Relaxed structures: TeSe3O12

Shear strain was applied to TeSe3O12 between [001] and [010]. The strain is the decrease of the right angle between them, in hundredths of a radian. Indices refer to the conventional cell of the ordered crystal (P2). Only the atoms relaxed in the strained cells.

TeSe3O12 (P2), +1.5% shear strain between [001] and [010], relaxed in r2SCAN:
16
Lattice="-4.812 -0.0362 0.0072 -0.112 -0.0009 -4.6036 -0.0596 -7.9682 0.0001" pbc="T T T"
Se -1.377 -7.219 -4.599
O -4.683 -7.381 -3.63
O -2.224 -0.584 -3.631
O -4.421 -1.947 -3.515
O -2.052 -6.024 -3.425
O -4.643 -4.693 -3.278
O -2.103 -3.475 -3.313
Se -1.288 -4.795 -2.296
Te -3.7 -3.242 -2.295
O -2.746 -4.666 -1.304
O -0.481 -3.452 -1.284
O -0.556 -6.016 -1.166
O -2.933 -1.935 -1.1
O -2.765 -7.356 -0.961
O -0.292 -0.557 -0.974
Se -3.606 -0.7 0.002

TeSe3O12 (P2), +1.5% shear strain between [001] and [010], relaxed in PBEsol:
16
Lattice="-4.8359 -0.0363 -0.0001 -0.1197 -0.0009 -4.6397 -0.0599 -7.9905 0" pbc="T T T"
Se -1.391 -7.24 -4.637
O -4.715 -7.397 -3.665
O -2.244 -0.589 -3.662
O -4.461 -1.953 -3.552
O -2.075 -6.042 -3.451
O -4.668 -4.71 -3.313
O -2.111 -3.482 -3.344
Se -1.298 -4.807 -2.315
Te -3.722 -3.25 -2.319
O -2.764 -4.684 -1.316
O -0.492 -3.46 -1.292
O -0.553 -6.035 -1.179
O -2.936 -1.94 -1.114
O -2.778 -7.372 -0.973
O -0.292 -0.563 -0.982
Se -3.623 -0.699 -0.004

TeSe3O12 (P2), +3% shear strain between [001] and [010], relaxed in r2SCAN:
16
Lattice="-4.812 -0.0723 0.0072 -0.112 -0.0018 -4.6036 -0.1193 -7.9682 0.0002" pbc="T T T"
Se -1.439 -7.229 -4.597
O -4.742 -7.422 -3.63
O -2.223 -0.607 -3.633
O -4.433 -1.981 -3.527
O -2.098 -6.037 -3.421
O -4.672 -4.733 -3.272
O -2.135 -3.496 -3.311
Se -1.317 -4.804 -2.292
Te -3.735 -3.269 -2.294
O -2.775 -4.68 -1.299
O -0.513 -3.45 -1.282
O -0.6 -6.022 -1.162
O -2.945 -1.957 -1.111
O -2.824 -7.371 -0.961
O -0.292 -0.554 -0.977
Se -3.602 -0.727 -0.002

TeSe3O12 (P2), +3% shear strain between [001] and [010], relaxed in PBEsol:
16
Lattice="-4.8359 -0.0725 -0.0001 -0.1197 -0.0018 -4.6397 -0.1199 -7.9905 0" pbc="T T T"
Se -1.454 -7.25 -4.634
O -4.775 -7.438 -3.665
O -2.243 -0.612 -3.665
O -4.474 -1.988 -3.565
O -2.121 -6.055 -3.447
O -4.697 -4.751 -3.307
O -2.144 -3.503 -3.342
Se -1.326 -4.816 -2.311
Te -3.757 -3.277 -2.318
O -2.793 -4.698 -1.31
O -0.524 -3.458 -1.29
O -0.598 -6.041 -1.175
O -2.948 -1.961 -1.126
O -2.838 -7.387 -0.973
O -0.291 -0.559 -0.985
Se -3.62 -0.726 -0.008

TeSe3O12 (P2), +4.5% shear strain between [001] and [010], relaxed in r2SCAN:
16
Lattice="-4.812 -0.1085 0.0072 -0.112 -0.0027 -4.6036 -0.1789 -7.9682 0.0003" pbc="T T T"
Se -1.501 -7.239 -4.594
O -4.801 -7.462 -3.629
O -2.222 -0.631 -3.636
O -4.446 -2.014 -3.538
O -2.144 -6.051 -3.416
O -4.701 -4.774 -3.266
O -2.167 -3.517 -3.309
Se -1.345 -4.813 -2.288
Te -3.771 -3.296 -2.293
O -2.805 -4.694 -1.293
O -0.546 -3.448 -1.28
O -0.644 -6.028 -1.158
O -2.957 -1.979 -1.122
O -2.884 -7.386 -0.96
O -0.292 -0.55 -0.979
Se -3.599 -0.754 -0.005

TeSe3O12 (P2), +4.5% shear strain between [001] and [010], relaxed in PBEsol:
16
Lattice="-4.8359 -0.1088 -0.0001 -0.1197 -0.0027 -4.6397 -0.1798 -7.9905 0" pbc="T T T"
Se -1.516 -7.26 -4.631
O -4.834 -7.478 -3.664
O -2.242 -0.635 -3.667
O -4.486 -2.023 -3.578
O -2.167 -6.068 -3.443
O -4.726 -4.791 -3.301
O -2.176 -3.524 -3.34
Se -1.355 -4.824 -2.306
Te -3.793 -3.305 -2.316
O -2.822 -4.712 -1.304
O -0.557 -3.456 -1.288
O -0.643 -6.048 -1.171
O -2.96 -1.982 -1.139
O -2.899 -7.402 -0.972
O -0.291 -0.556 -0.987
Se -3.617 -0.753 -0.011
